Relaxed structures: CdS

The outermost plane of S on both faces of a (11-20) film of CdS was replaced by Se or Te. The film has 16 atoms in its cell. They relaxed, at the in-plane lattice that an earlier step gave it.

A (11-20) film of CdS, about 8 Å thick, relaxed in PBE (GPAW):
16
Lattice="6.8175 0 0 0 7.2546 0 0 0 19.2827" pbc="T T F"
S 4.285 1.31 6.348
S 0.876 5.945 6.348
Cd 6.621 0.828 6.98
Cd 3.213 6.426 6.98
Cd 3.497 2.445 8.46
Cd 0.088 4.81 8.46
S 0.909 2.379 8.644
S 4.318 4.876 8.644
S 4.318 1.249 10.639
S 0.909 6.006 10.639
Cd 0.088 1.182 10.823
Cd 3.497 6.072 10.823
Cd 3.213 2.799 12.303
Cd 6.621 4.456 12.303
S 0.876 2.317 12.935
S 4.285 4.937 12.935

A (11-20) film of CdS, about 8 Å thick, with Se for the outermost S, relaxed in PBE (GPAW):
16
Lattice="6.8175 0 0 0 7.2546 0 0 0 19.5868" pbc="T T F"
Se 4.256 1.408 6.316
Se 0.847 5.846 6.316
Cd 6.67 0.861 7.078
Cd 3.261 6.393 7.078
Cd 3.485 2.463 8.606
Cd 0.076 4.792 8.606
S 0.902 2.359 8.817
S 4.311 4.895 8.817
S 4.311 1.268 10.77
S 0.902 5.987 10.77
Cd 0.076 1.164 10.981
Cd 3.485 6.09 10.981
Cd 3.261 2.766 12.508
Cd 6.67 4.489 12.508
Se 0.847 2.219 13.271
Se 4.256 5.036 13.271

A (11-20) film of CdS, about 8 Å thick, with Te for the outermost S, relaxed in PBE (GPAW):
16
Lattice="6.8175 0 0 0 7.2546 0 0 0 19.5868" pbc="T T F"
Te 4.223 1.563 6.072
Te 0.814 5.691 6.072
Cd 6.746 0.899 6.988
Cd 3.338 6.356 6.988
Cd 3.457 2.517 8.596
Cd 0.048 4.737 8.596
S 0.886 2.309 8.846
S 4.295 4.945 8.846
S 4.295 1.318 10.741
S 0.886 5.936 10.741
Cd 0.048 1.11 10.99
Cd 3.457 6.145 10.99
Cd 3.338 2.728 12.599
Cd 6.746 4.526 12.599
Te 0.814 2.064 13.515
Te 4.223 5.191 13.515
